Relaxed structures: AlSb

One point defect at a time was put into strained AlSb: Al vacancy; H interstitial. The perfect cell has 36 atoms. Its lattice was held, and the atoms relaxed.

A neutral Al vacancy in AlSb (P3m1), under +2.25% of biaxial strain in the (0001) plane, 36-atom cell, spin-polarized, relaxed in LDA (VASP):
{"group": "R3m", "cell": {"a": 13.254, "c": 21.123}, "sites": [["Al", "3a", 0, 0, 0.3885], ["Al", "3a", 0, 0, 0.7231], ["Al", "9b", 0.2151, 0.1076, 0.8927], ["Al", "9b", 0.2219, 0.111, 0.2191], ["Al", "9b", 0.222, 0.111, 0.5557], ["Al", "18c", 0.0032, 0.3354, 0.7231], ["Sb", "3a", 0, 0, 0.262], ["Sb", "3a", 0, 0, 0.5966], ["Sb", "3a", 0, 0, 0.9456], ["Sb", "9b", 0.2094, 0.1047, 0.0923], ["Sb", "9b", 0.2208, 0.1104, 0.7652], ["Sb", "9b", 0.2221, 0.4443, 0.0959], ["Sb", "18c", 0.0006, 0.3336, 0.9293]]}

A neutral H interstitial in AlSb (P3m1), under +2.25% of biaxial strain in the (0001) plane, 36-atom cell, relaxed in LDA (VASP):
37
Lattice="-6.6272 3.8262 -7.0411 -6.6272 -3.8262 7.0411 0 7.6525 7.0411" pbc="T T T"
Sb -8.849 2.619 -4.433
Sb -4.418 2.624 -4.407
Sb -6.62 6.408 -4.365
Sb -6.741 1.3 -0.957
Sb -2.095 1.3 -0.957
Sb -11.046 1.304 -0.89
Sb -6.629 8.93 -0.868
Sb -4.418 4.859 -0.775
Sb -8.816 5.141 -0.844
Al -6.528 6.354 -0.067
Al -8.868 2.595 0.004
Al -4.418 1.605 0.288
H -4.418 0.033 0.858
Sb -6.615 -1.207 2.608
Sb -11.046 6.426 2.64
Sb -6.642 6.428 2.61
Sb -2.195 6.428 2.61
Sb -8.844 2.581 2.676
Sb -4.418 2.628 2.708
Al -6.639 8.987 3.432
Al -6.618 1.321 3.532
Al -2.219 1.321 3.532
Al -8.839 5.143 3.505
Al -4.418 5.195 3.47
Al -11.046 1.325 3.621
Sb -4.418 5.131 6.135
Sb -6.648 1.315 6.197
Sb -8.835 5.103 6.173
Al -6.596 -1.231 7.045
Al -8.936 2.528 6.974
Al -4.418 2.59 7.006
Al -11.046 6.395 7.001
Al -6.607 6.434 6.988
Al -2.23 6.434 6.988
Al -6.625 1.317 10.546
Al -8.825 5.16 10.473
Al -4.418 5.159 10.515
